Li3Co2NiO6 (C2/m)

The starting structure is that of LiCoO2 (R-3m), with 1/3 of the Co replaced by Ni in one ordered arrangement.

VASP relaxed the cell in PBEsol, with PBE PAW potentials (Li_sv, O, Co, Ni), a 520 eV cutoff, Gaussian smearing of 0.1 eV. A copy was also relaxed with the machine-learned potential PET-OMat-S.

Computing times, on virtual CPUs of a shared Intel Xeon server
Method | k-points | One run
PBEsol (VASP) | 12×6×12 | 3.6 min on 16 CPUs
HSE06 (VASP) | 7×3×7 | 44 min on 16 CPUs
PET-OMat-S | n/a | under 1 s on 1 CPU
One run is the wall time to compute the 12-atom cell from scratch, at fixed geometry with those k-points, plus any analysis of its bands, orbitals and charges, which differs between methods.

PBEsol often misses the gap of magnetic compounds like this one. The density of states is a broadened average over interpolated bands, and can be 20% or more from the value at the Fermi level itself. The spins were started parallel, and another order may lie lower. The k-mesh alone can make changes of about 3% in the density of states, so its trend here is hardly resolved.

The crystal is monoclinic (C2/m). Its primitive cell in extended XYZ format, in Å:
12
Lattice="-2.8085 0 0 0 -1.2437 5.5039 1.4042 6.2392 0.0003" pbc="T T T"
Li -1.404 3.319 3.634
Li 0 1.677 1.87
Li -1.404 0 0
O -1.404 2.099 0.358
O 0 2.896 5.146
O 0 -0.753 4.064
O -1.404 1.336 3.343
O 0 3.66 2.161
O -1.404 5.748 1.44
Co -1.404 3.93 0.916
Co 0 1.065 4.588
Ni -1.404 -0.622 2.752

Property | PBEsol | PET-OMat-S
Formation energy (eV/atom) | −1.517 | n/a
Spin moment per atom (μB) | 0.08 | n/a
Volume per atom (Å³) | 8.04 | 8.36
Bulk modulus (GPa) | n/a | 122
Density of states within 0.4 eV of E_F (states/eV per atom) | 0.43 | n/a

It has no band gap in PBEsol, and the states at the Fermi level are mainly Co d, O p and Ni d.

At 0 K, PET-OMat-S finds it unstable, with imaginary vibration in a supercell of 24 atoms (down to 351i cm⁻¹).